Relaxed structures: Cu2SnBi

Films of Cu2SnBi with (10-10) faces were cut to different thicknesses. Each has the bulk's composition, and bare surfaces. The in-plane lattice was held at the bulk's, and all atoms relaxed.

Cu2SnBi (P-3m1), relaxed in r2SCAN (VASP):
{"group": "P-3m1", "cell": {"a": 4.252, "c": 10.225}, "sites": [["Bi", "2d", "1/3", "2/3", 0.6313], ["Cu", "1a", 0, 0, 0], ["Cu", "1b", 0, 0, 0.5], ["Cu", "2c", 0, 0, 0.2422], ["Sn", "2d", "1/3", "2/3", 0.1192]]}

Cu2SnBi (P-3m1), relaxed in PBEsol (GPAW):
{"group": "P-3m1", "cell": {"a": 4.227, "c": 10.141}, "sites": [["Bi", "2d", "1/3", "2/3", 0.6306], ["Cu", "1a", 0, 0, 0], ["Cu", "1b", 0, 0, 0.5], ["Cu", "2c", 0, 0, 0.243], ["Sn", "2d", "1/3", "2/3", 0.1196]]}

The (10-10) surface of Cu2SnBi (P-3m1), 3.7 Å film, relaxed in r2SCAN (VASP):
8
Lattice="4.252 0 0 0 10.2265 0 0 0 15.4414" pbc="T T F"
Bi 0 6.405 6.642
Sn 0 1.302 6.77
Cu 2.126 0 7.721
Cu 2.126 2.534 7.671
Cu 2.126 5.113 7.721
Cu 2.126 7.693 7.77
Sn 0 8.924 8.671
Bi 0 3.821 8.799

The (10-10) surface of Cu2SnBi (P-3m1), 3.7 Å film, relaxed in PBEsol (GPAW):
8
Lattice="4.2269 0 0 0 10.1408 0 0 0 15.4414" pbc="T T F"
Bi 0 6.345 6.644
Sn 0 1.285 6.778
Cu 2.113 0 7.721
Cu 2.113 2.519 7.663
Cu 2.113 5.07 7.721
Cu 2.113 7.622 7.778
Sn 0 8.856 8.663
Bi 0 3.796 8.797

The (10-10) surface of Cu2SnBi (P-3m1), 7.3 Å film, relaxed in r2SCAN (VASP):
16
Lattice="4.252 0 0 0 10.2265 0 0 0 19.1036" pbc="T T F"
Bi 0 6.404 6.455
Sn 0 1.151 6.74
Cu 2.126 5.131 7.626
Cu 2.126 7.623 7.76
Cu 2.126 2.395 7.85
Cu 2.126 10.189 7.892
Bi 0 3.85 8.625
Sn 0 8.853 8.69
Sn 2.126 1.374 10.414
Bi 2.126 6.376 10.479
Cu 0 0.038 11.212
Cu 0 2.604 11.344
Cu 0 7.832 11.253
Cu 0 5.095 11.477
Sn 2.126 9.076 12.364
Bi 2.126 3.822 12.649

The (10-10) surface of Cu2SnBi (P-3m1), 7.3 Å film, relaxed in PBEsol (GPAW):
16
Lattice="4.2269 0 0 0 10.1408 0 0 0 19.1036" pbc="T T F"
Bi 0 6.346 6.494
Sn 0 1.15 6.808
Cu 2.113 5.068 7.641
Cu 2.113 2.412 7.841
Cu 2.113 7.567 7.765
Cu 2.113 10.105 7.897
Bi 0 3.831 8.709
Sn 0 8.783 8.741
Sn 2.113 1.358 10.363
Bi 2.113 6.31 10.394
Cu 0 0.036 11.207
Cu 0 2.574 11.338
Cu 0 7.728 11.263
Cu 0 5.073 11.463
Sn 2.113 8.991 12.295
Bi 2.113 3.795 12.61

The (10-10) surface of Cu2SnBi (P-3m1), 11.0 Å film, relaxed in r2SCAN (VASP):
24
Lattice="4.252 0 0 0 10.2265 0 0 0 22.7658" pbc="T T F"
Bi 0 6.478 6.469
Sn 0 1.205 6.753
Cu 2.126 5.196 7.636
Cu 2.126 7.707 7.732
Cu 2.126 2.458 7.769
Cu 2.126 0.017 7.879
Bi 0 3.869 8.63
Sn 0 8.924 8.723
Sn 2.126 1.272 10.309
Bi 2.126 6.404 10.289
Cu 0 7.754 11.32
Cu 0 0 11.383
Cu 0 2.473 11.446
Cu 0 5.113 11.383
Bi 2.126 3.823 12.477
Sn 2.126 8.955 12.457
Sn 0 1.303 14.043
Bi 0 6.357 14.135
Cu 2.126 10.21 14.887
Cu 2.126 2.52 15.033
Cu 2.126 7.769 14.997
Cu 2.126 5.031 15.13
Sn 0 9.021 16.013
Bi 0 3.748 16.297

The (10-10) surface of Cu2SnBi (P-3m1), 11.0 Å film, relaxed in PBEsol (GPAW):
24
Lattice="4.2269 0 0 0 10.1408 0 0 0 22.7658" pbc="T T F"
Bi 0 6.427 6.551
Sn 0 1.197 6.79
Cu 2.113 5.122 7.681
Cu 2.113 2.454 7.777
Cu 2.113 7.644 7.772
Cu 2.113 0.006 7.882
Bi 0 3.815 8.731
Sn 0 8.865 8.807
Sn 2.113 1.254 10.281
Bi 2.113 6.353 10.27
Cu 0 0 11.383
Cu 0 2.472 11.413
Cu 0 5.07 11.383
Cu 0 7.669 11.353
Bi 2.113 3.788 12.496
Sn 2.113 8.887 12.485
Sn 0 1.276 13.959
Bi 0 6.326 14.035
Cu 2.113 10.135 14.883
Cu 2.113 2.496 14.993
Cu 2.113 7.687 14.989
Cu 2.113 5.019 15.085
Sn 0 8.944 15.976
Bi 0 3.714 16.215
